Relaxed structures: CdZn7O8

One point defect at a time was put into CdZn7O8: O vacancy (site 2 of 5); Zn vacancy (site 4 of 4). The perfect cell has 32 atoms. Its lattice was held, and the atoms relaxed.

CdZn7O8 (Pmm2), relaxed in r2SCAN:
{"group": "Pmm2", "cell": {"a": 3.253, "b": 13.131, "c": 4.594}, "sites": [["Cd", "1a", 0, 0, 0.0092], ["O", "1c", 0.5, 0, 0.6911], ["O", "1d", 0.5, 0.5, 0.7546], ["O", "2g", 0, 0.1405, 0.2599], ["O", "2g", 0, 0.3793, 0.2559], ["O", "2h", 0.5, 0.2558, 0.755], ["Zn", "1b", 0, 0.5, 0.0001], ["Zn", "2g", 0, 0.2586, 0.9995], ["Zn", "2h", 0.5, 0.1342, 0.5013], ["Zn", "2h", 0.5, 0.378, 0.501]]}

CdZn7O8 (Pmm2), relaxed in PBEsol:
{"group": "Pmm2", "cell": {"a": 3.248, "b": 13.103, "c": 4.594}, "sites": [["Cd", "1a", 0, 0, 0.0094], ["O", "1c", 0.5, 0, 0.693], ["O", "1d", 0.5, 0.5, 0.7544], ["O", "2g", 0, 0.1401, 0.2599], ["O", "2g", 0, 0.3791, 0.2557], ["O", "2h", 0.5, 0.2556, 0.7547], ["Zn", "1b", 0, 0.5, 0.9999], ["Zn", "2g", 0, 0.2583, 0.9992], ["Zn", "2h", 0.5, 0.1338, 0.5013], ["Zn", "2h", 0.5, 0.3779, 0.5008]]}

CdZn7O8 (Pmm2), relaxed in r2SCAN+D3(BJ)-ATM:
{"group": "Pmm2", "cell": {"a": 3.246, "b": 13.106, "c": 4.582}, "sites": [["Cd", "1a", 0, 0, 0.0096], ["O", "1c", 0.5, 0, 0.6909], ["O", "1d", 0.5, 0.5, 0.7546], ["O", "2g", 0, 0.1405, 0.2598], ["O", "2g", 0, 0.3793, 0.2559], ["O", "2h", 0.5, 0.2558, 0.755], ["Zn", "1b", 0, 0.5, 0], ["Zn", "2g", 0, 0.2587, 0.9994], ["Zn", "2h", 0.5, 0.1342, 0.5015], ["Zn", "2h", 0.5, 0.378, 0.5009]]}

A neutral O vacancy (site 2 of 5) in CdZn7O8 (Pmm2), 32-atom cell, relaxed in r2SCAN:
31
Lattice="-3.2532 0 -4.5938 3.2532 0 -4.5938 0 -13.1312 0" pbc="T T T"
Zn 0 -9.686 -9.178
Zn 0 -6.342 -9.084
Zn 0 -3.625 -9.076
Cd 0 -0.062 -9.124
O 0 -11.288 -8.017
O 0 -8.05 -8.031
O 0 -1.954 -7.998
Zn -1.545 -4.962 -6.969
Zn 1.545 -4.962 -6.969
Zn -1.625 -11.37 -6.884
Zn 1.625 -11.37 -6.884
O -1.632 -0.019 -6.02
O 1.632 -0.019 -6.02
O -1.628 -9.752 -5.731
O 1.628 -9.752 -5.731
O -1.646 -6.51 -5.719
O 1.646 -6.51 -5.719
O -1.652 -3.414 -5.712
O 1.652 -3.414 -5.712
Zn 0 -9.728 -4.599
Zn 0 -6.553 -4.606
Zn 0 -3.405 -4.611
Cd 0 0.001 -4.555
O 0 -11.284 -3.405
O 0 -8.136 -3.429
O 0 -4.978 -3.406
O 0 -1.854 -3.413
Zn -1.618 -8.129 -2.286
Zn 1.618 -8.129 -2.286
Zn -1.615 -1.801 -2.28
Zn 1.615 -1.801 -2.28

A neutral O vacancy (site 2 of 5) in CdZn7O8 (Pmm2), 32-atom cell, relaxed in PBEsol:
31
Lattice="-3.248 0 -4.5936 3.248 0 -4.5936 0 -13.1027 0" pbc="T T T"
Zn 0 -9.667 -9.178
Zn 0 -6.325 -9.084
Zn 0 -3.618 -9.076
Cd 0 -0.064 -9.122
O 0 -11.268 -8.017
O 0 -8.031 -8.032
O 0 -1.95 -7.998
Zn -1.538 -4.95 -6.973
Zn 1.538 -4.95 -6.973
Zn -1.623 -11.35 -6.883
Zn 1.623 -11.35 -6.883
O -1.63 -0.02 -6.011
O 1.63 -0.02 -6.011
O -1.626 -9.732 -5.732
O 1.626 -9.732 -5.732
O -1.644 -6.493 -5.719
O 1.644 -6.493 -5.719
O -1.65 -3.407 -5.712
O 1.65 -3.407 -5.712
Zn 0 -9.709 -4.6
Zn 0 -6.536 -4.608
Zn 0 -3.396 -4.613
Cd 0 0 -4.554
O 0 -11.264 -3.405
O 0 -8.118 -3.43
O 0 -4.965 -3.407
O 0 -1.847 -3.413
Zn -1.616 -8.11 -2.287
Zn 1.616 -8.11 -2.287
Zn -1.612 -1.794 -2.28
Zn 1.612 -1.794 -2.28

A neutral O vacancy (site 2 of 5) in CdZn7O8 (Pmm2), 32-atom cell, relaxed in r2SCAN+D3(BJ)-ATM:
31
Lattice="-3.2459 0 -4.5818 3.2459 0 -4.5818 0 -13.1058 0" pbc="T T T"
Zn 0 -9.665 -9.153
Zn 0 -6.323 -9.059
Zn 0 -3.625 -9.051
Cd 0 -0.064 -9.096
O 0 -11.265 -7.997
O 0 -8.03 -8.011
O 0 -1.955 -7.978
Zn -1.532 -4.953 -6.958
Zn 1.532 -4.953 -6.958
Zn -1.622 -11.348 -6.865
Zn 1.622 -11.348 -6.865
Zn -1.635 -1.8 -6.854
Zn 1.635 -1.8 -6.854
O -1.629 -0.02 -6.005
O 1.629 -0.02 -6.005
O -1.625 -9.732 -5.716
O 1.625 -9.732 -5.716
O -1.644 -6.494 -5.704
O 1.644 -6.494 -5.704
O -1.65 -3.412 -5.697
O 1.65 -3.412 -5.697
Zn 0 -9.708 -4.588
Zn 0 -6.539 -4.595
Zn 0 -3.4 -4.6
Cd 0 0 -4.541
O 0 -11.261 -3.396
O 0 -8.119 -3.42
O 0 -4.969 -3.395
O 0 -1.852 -3.405
Zn -1.614 -8.111 -2.279
Zn 1.614 -8.111 -2.279

A neutral Zn vacancy (site 4 of 4) in CdZn7O8 (Pmm2), 32-atom cell, spin-polarized, relaxed in r2SCAN:
31
Lattice="-3.2532 0 -4.5938 3.2532 0 -4.5938 0 -13.1312 0" pbc="T T T"
Cd 0.002 -13.081 -9.119
O -0.153 -11.258 -8.036
O 0.004 -8.124 -8.007
O -0.006 -4.982 -8.043
O 0.003 -1.865 -8.006
Zn -1.627 -11.365 -6.82
O -1.627 -0.008 -5.988
O 1.627 -0.265 -5.862
O -1.627 -9.75 -5.677
O -1.627 -6.559 -5.735
O 1.627 -6.544 -5.746
O -1.627 -3.358 -5.742
O 1.627 -3.431 -5.741
O 1.627 -9.544 -5.598
Zn 0.02 -9.744 -4.589
Zn 3.233 -9.744 -4.589
Zn 0.009 -6.574 -4.617
Zn 0.005 -3.387 -4.622
Cd -0.002 -13.081 -4.525
O 0.153 -11.258 -3.442
O -0.004 -8.124 -3.413
O 0.006 -4.982 -3.449
O -0.003 -1.865 -3.412
Zn -1.627 -8.179 -2.312
Zn 1.627 -8.177 -2.297
Zn -1.627 -4.988 -2.344
Zn 1.627 -4.961 -2.311
Zn -1.627 -1.825 -2.306
Zn 1.627 -1.743 -2.31
Zn -0.009 -6.574 -0.023
Zn -0.005 -3.387 -0.028

A neutral Zn vacancy (site 4 of 4) in CdZn7O8 (Pmm2), 32-atom cell, spin-polarized, relaxed in PBEsol:
31
Lattice="-3.248 0 -4.5936 3.248 0 -4.5936 0 -13.1027 0" pbc="T T T"
Cd 0.006 -13.039 -9.122
O -0.121 -11.243 -8.03
O 0.009 -8.109 -8.005
O -0.004 -4.969 -8.044
O 0.009 -1.853 -8.006
Zn -1.624 -11.341 -6.856
O -1.624 -0.005 -5.991
O 1.624 -0.271 -5.837
O -1.624 -9.735 -5.686
O -1.624 -6.545 -5.738
O 1.624 -6.528 -5.742
O 1.624 -3.425 -5.738
O -1.624 -3.345 -5.747
O 1.624 -9.525 -5.585
Zn 0.017 -9.738 -4.585
Zn 3.231 -9.738 -4.585
Zn 0.008 -6.563 -4.615
Zn 0.003 -3.373 -4.623
Cd -0.006 -13.039 -4.529
O 0.004 -4.969 -3.451
O 0.121 -11.243 -3.437
O -0.009 -8.109 -3.411
O -0.009 -1.853 -3.413
Zn -1.624 -8.171 -2.301
Zn 1.624 -8.163 -2.301
Zn -1.624 -4.976 -2.342
Zn 1.624 -4.948 -2.313
Zn -1.624 -1.811 -2.299
Zn 1.624 -1.731 -2.321
Zn -0.008 -6.563 -0.022
Zn -0.003 -3.373 -0.029

A neutral Zn vacancy (site 4 of 4) in CdZn7O8 (Pmm2), 32-atom cell, spin-polarized, relaxed in r2SCAN+D3(BJ)-ATM:
31
Lattice="-3.2459 0 -4.5818 3.2459 0 -4.5818 0 -13.1058 0" pbc="T T T"
Cd 0.001 -13.05 -9.093
O -0.141 -11.235 -8.002
O 0.004 -8.11 -7.987
O -0.006 -4.972 -8.024
O 0.003 -1.859 -7.987
Zn -1.623 -11.343 -6.801
O -1.623 -0.01 -5.972
O 1.623 -0.249 -5.853
O -1.623 -9.73 -5.661
O -1.623 -6.547 -5.722
O 1.623 -6.535 -5.734
O -1.623 -3.352 -5.728
O 1.623 -3.422 -5.729
O 1.623 -9.541 -5.587
Zn 0.02 -9.73 -4.575
Zn 3.226 -9.73 -4.575
Zn 0.009 -6.562 -4.606
Zn 0.005 -3.379 -4.611
Cd -0.001 -13.05 -4.511
O 0.141 -11.235 -3.421
O -0.004 -8.11 -3.405
O 0.006 -4.972 -3.442
O -0.003 -1.859 -3.405
Zn -1.623 -8.172 -2.305
Zn 1.623 -8.162 -2.292
Zn -1.623 -4.979 -2.339
Zn 1.623 -4.951 -2.307
Zn -1.623 -1.814 -2.298
Zn 1.623 -1.739 -2.304
Zn -0.009 -6.562 -0.024
Zn -0.005 -3.379 -0.03
